Trigonal Pb2SnHg2Te5 from first principles

The starting structure is that of Pb4SnTe5 (R-3m), with 1/2 of the Pb replaced by Hg in one ordered arrangement.

How was it computed?
r2SCAN: meta-GGA DFT (VASP), gave the structure
PBEsol: plane-wave DFT (VASP), relaxed for itself
SevenNet-l3i5: machine-learned potential, relaxed for itself

Computing times, on virtual CPUs of a shared AMD EPYC server
Method | k-points | One run
r2SCAN (VASP) | 8×8×8 | 3.3 min on 8 CPUs
PBEsol (VASP) | 8×8×8 | 5 min on 2 CPUs
HSE06 (VASP) | 8×8×8 | 3 h on 16 CPUs
SevenNet-l3i5 | n/a | under 1 s on 1 CPU
One run is the wall time to compute the 10-atom cell from scratch, at fixed geometry with those k-points, plus any analysis of its bands, orbitals and charges, which differs between methods. HSE06 (VASP) takes its exact exchange from every second k-point along each axis.

A machine-learned potential finds that this structure, once disturbed, distorts and gains at least 55 meV per atom. The density of states is a broadened average over interpolated bands, and can be 20% or more from the value at the Fermi level itself.

Where are the atoms?
Trigonal, R3m (No. 160, hexagonal axes), with a = 4.474 Å, c = 54.773 Å
Sn 3a (0, 0, 0.9957)
Te 3a (0, 0, 0.2965), 3a (0, 0, 0.5046), 3a (0, 0, 0.9011), 3a (0, 0, 0.6949), 3a (0, 0, 0.0999)
Hg 3a (0, 0, 0.2050), 3a (0, 0, 0.5982)
Pb 3a (0, 0, 0.3995), 3a (0, 0, 0.8045)

What does the calculation predict?
Property | r2SCAN | PBEsol | SevenNet-l3i5
Formation energy (eV/atom) | −0.269 | −0.224 | −0.233
Volume per atom (Å³) | 31.65 | 30.28 | 32.40
Density of states at E_F (states/eV per atom) | 0.22 | 0.23 | n/a

It has no band gap in r2SCAN. It has none in HSE06 either.

What is known of its stability?
At 0 K, SevenNet-l3i5 finds it unstable, with imaginary vibration at the zone centre (down to 43i cm⁻¹).